Relaxed structures: Hf3Cu4Si4

One point defect at a time was put into Hf3Cu4Si4: Si vacancy (9-fold site); Cu-on-Hf antisite (6-fold site); H interstitial. The perfect cell has 33 atoms. Its lattice was held, and the atoms relaxed.

Hf3Cu4Si4 (C2/m), relaxed in r2SCAN:
{"group": "C2/m", "cell": {"a": 7.435, "b": 12.941, "c": 3.895, "beta": 121.6}, "sites": [["Cu", "8j", 0.1931, 0.1703, 0.6932], ["Hf", "2a", 0, 0, 0], ["Hf", "4h", 0, 0.376, 0.5], ["Si", "4g", 0, 0.2155, 0], ["Si", "4i", 0.1918, 0.5, 0.1924]]}

Hf3Cu4Si4 (C2/m), relaxed in PBEsol:
{"group": "C2/m", "cell": {"a": 7.402, "b": 12.887, "c": 3.88, "beta": 121.61}, "sites": [["Cu", "8j", 0.193, 0.1703, 0.6931], ["Hf", "2a", 0, 0, 0], ["Hf", "4h", 0, 0.3762, 0.5], ["Si", "4g", 0, 0.2157, 0], ["Si", "4i", 0.1924, 0.5, 0.1928]]}

A neutral Si vacancy (9-fold site) in Hf3Cu4Si4 (C2/m), 33-atom cell, relaxed in r2SCAN:
32
Lattice="-3.8952 -6.3327 0 1.9476 3.1663 -6.4706 7.7904 -6.3327 0" pbc="T T T"
Hf 1.972 -6.251 -4.896
Hf 5.82 -6.322 -4.87
Hf 1.952 -0.004 -4.869
Cu 3.855 -8.289 -4.288
Cu 3.92 -4.395 -4.296
Cu 7.798 -4.401 -4.263
Cu 3.921 -1.937 -4.274
Cu -0.028 -4.391 -4.24
Cu 0.014 -1.942 -4.246
Si 5.83 -9.484 -3.676
Si 1.976 -3.209 -3.692
Si 5.831 -3.195 -3.655
Si 0.028 -6.376 -2.779
Si 3.883 -6.361 -2.816
Si 7.778 -6.318 -2.795
Cu 1.972 -7.561 -2.175
Cu 5.85 -7.567 -2.208
Cu -1.934 -5.109 -2.225
Cu 1.973 -5.103 -2.196
Cu 5.803 -5.123 -2.183
Cu 1.92 -1.224 -2.23
Hf 3.872 -9.488 -1.6
Hf 0.005 -3.17 -1.602
Hf 3.92 -3.084 -1.574
Si 1.921 -10.63 0
Si 5.812 -8.313 0
Hf 0.079 -6.383 0
Hf 3.872 -6.381 0
Hf 7.733 -6.323 0
Si -1.935 -4.415 0
Si 1.973 -4.371 0
Si 1.942 -1.916 0

A neutral Si vacancy (9-fold site) in Hf3Cu4Si4 (C2/m), 33-atom cell, relaxed in PBEsol:
32
Lattice="-3.8803 -6.304 0 1.9401 3.152 -6.4435 7.7606 -6.304 0" pbc="T T T"
Hf 5.8 -6.298 -4.855
Hf 1.961 -6.226 -4.878
Hf 1.945 -0.003 -4.852
Cu 3.84 -8.251 -4.272
Cu 3.909 -4.377 -4.311
Cu 3.902 -1.93 -4.257
Cu -0.028 -4.371 -4.221
Cu 7.765 -4.379 -4.247
Cu 0.017 -1.934 -4.226
Si 5.807 -9.438 -3.659
Si 1.97 -3.199 -3.674
Si 5.807 -3.175 -3.634
Si 0.03 -6.351 -2.769
Si 3.867 -6.327 -2.81
Si 7.747 -6.286 -2.785
Cu 5.825 -7.53 -2.197
Cu -1.923 -5.086 -2.218
Cu 1.962 -5.082 -2.186
Cu 5.78 -5.099 -2.171
Cu 1.912 -1.219 -2.223
Cu 1.969 -7.529 -2.133
Hf 3.859 -9.45 -1.589
Hf 0.005 -3.155 -1.592
Hf 3.901 -3.074 -1.565
Si 1.913 -10.574 0
Si 5.792 -8.272 0
Hf 0.085 -6.355 0
Hf 3.854 -6.35 0
Hf 7.702 -6.292 0
Si -1.924 -4.404 0
Si 1.964 -4.351 0
Si 1.934 -1.901 0

A neutral Cu-on-Hf antisite (6-fold site) in Hf3Cu4Si4 (C2/m), 33-atom cell, relaxed in r2SCAN:
33
Lattice="-3.8952 -6.3327 0 1.9476 3.1663 -6.4706 7.7904 -6.3327 0" pbc="T T T"
Si 3.884 1.29 -6.454
Si 3.931 -7.584 -6.433
Si 3.877 -5.141 -6.441
Si 7.762 -5.088 -6.448
Hf 5.746 -3.153 -6.44
Hf 2.023 -3.128 -6.442
Si -0.045 -1.228 -6.426
Si 3.886 -1.145 -6.44
Hf 1.932 0.102 -4.851
Hf 1.937 -6.306 -4.846
Hf 5.833 -6.349 -4.841
Cu 3.874 -8.237 -4.187
Cu 0.005 -4.37 -4.213
Cu 3.917 -4.369 -4.246
Cu 7.729 -4.357 -4.232
Cu 0.035 -1.896 -4.193
Cu 3.839 -1.907 -4.248
Si 5.834 -9.479 -3.72
Si 1.947 -3.186 -3.655
Si 5.813 -3.101 -3.656
Si -0.005 -6.339 -2.753
Si 3.877 -6.28 -2.754
Si 7.778 -6.273 -2.778
Cu 5.799 -7.563 -2.22
Cu 1.969 -7.54 -2.166
Cu -1.928 -5.081 -2.187
Cu 1.915 -5.088 -2.166
Cu 5.816 -5.082 -2.206
Cu 1.932 -1.218 -2.243
Hf 3.893 -9.531 -1.575
Hf -0.025 -3.172 -1.585
Hf 3.885 -3.145 -1.563
Cu -0.051 -0.573 -0.48

A neutral Cu-on-Hf antisite (6-fold site) in Hf3Cu4Si4 (C2/m), 33-atom cell, relaxed in PBEsol:
33
Lattice="-3.8803 -6.304 0 1.9401 3.152 -6.4435 7.7606 -6.304 0" pbc="T T T"
Si 3.926 -7.597 -6.404
Si 3.876 -5.14 -6.421
Si 7.721 -5.077 -6.43
Hf 2.029 -3.122 -6.417
Hf 5.723 -3.145 -6.417
Si -0.036 -1.266 -6.409
Si 3.87 -1.124 -6.418
Si 3.84 1.334 -6.424
Hf 5.82 -6.351 -4.829
Hf 1.933 -6.28 -4.84
Hf 1.922 0.11 -4.84
Cu 0.017 -4.363 -4.166
Cu 3.915 -4.355 -4.248
Cu 7.687 -4.35 -4.221
Cu 0.06 -1.889 -4.17
Cu 3.825 -1.906 -4.248
Cu 3.848 -8.199 -4.148
Si 5.816 -9.436 -3.747
Si 1.953 -3.186 -3.636
Si 5.789 -3.089 -3.638
Si 0.009 -6.342 -2.75
Si 3.855 -6.232 -2.751
Si 7.754 -6.253 -2.742
Cu 1.983 -7.513 -2.153
Cu 5.753 -7.54 -2.22
Cu 5.791 -5.068 -2.206
Cu -1.883 -5.047 -2.209
Cu 1.933 -1.211 -2.24
Cu 1.889 -5.066 -2.148
Hf 3.882 -9.529 -1.567
Hf -0.022 -3.106 -1.565
Hf 3.871 -3.132 -1.552
Cu -0.151 -0.39 -0.377

A neutral H interstitial in Hf3Cu4Si4 (C2/m), 33-atom cell, relaxed in r2SCAN:
{"group": "C2/m", "cell": {"a": 7.435, "b": 12.941, "c": 10.04, "beta": 97.51}, "sites": [["Cu", "8j", 0.0398, 0.3302, 0.7311], ["Cu", "8j", 0.1334, 0.1737, 0.9367], ["Cu", "8j", 0.2053, 0.1702, 0.3996], ["H", "2a", 0, 0, 0], ["Hf", "2d", 0, 0.5, 0.5], ["Hf", "4g", 0, 0.3772, 0], ["Hf", "4i", 0.1694, 0, 0.1712], ["Hf", "8j", 0.1651, 0.1236, 0.6689], ["Si", "4h", 0, 0.2841, 0.5], ["Si", "4i", 0.0382, 0.5, 0.2319], ["Si", "4i", 0.1295, 0, 0.4383], ["Si", "4i", 0.2091, 0, 0.8965], ["Si", "8j", 0.1619, 0.2147, 0.1688]]}

A neutral H interstitial in Hf3Cu4Si4 (C2/m), 33-atom cell, relaxed in PBEsol:
{"group": "C2/m", "cell": {"a": 7.402, "b": 12.887, "c": 9.998, "beta": 97.47}, "sites": [["Cu", "8j", 0.0397, 0.1697, 0.2311], ["Cu", "8j", 0.1329, 0.3269, 0.4368], ["Cu", "8j", 0.2053, 0.3299, 0.8995], ["H", "2d", 0, 0.5, 0.5], ["Hf", "2a", 0, 0, 0], ["Hf", "4h", 0, 0.1226, 0.5], ["Hf", "4i", 0.1697, 0.5, 0.6713], ["Hf", "8j", 0.1652, 0.3766, 0.1687], ["Si", "4g", 0, 0.2161, 0], ["Si", "4i", 0.038, 0, 0.7321], ["Si", "4i", 0.1296, 0.5, 0.9382], ["Si", "4i", 0.2088, 0.5, 0.3965], ["Si", "8j", 0.1622, 0.285, 0.6687]]}
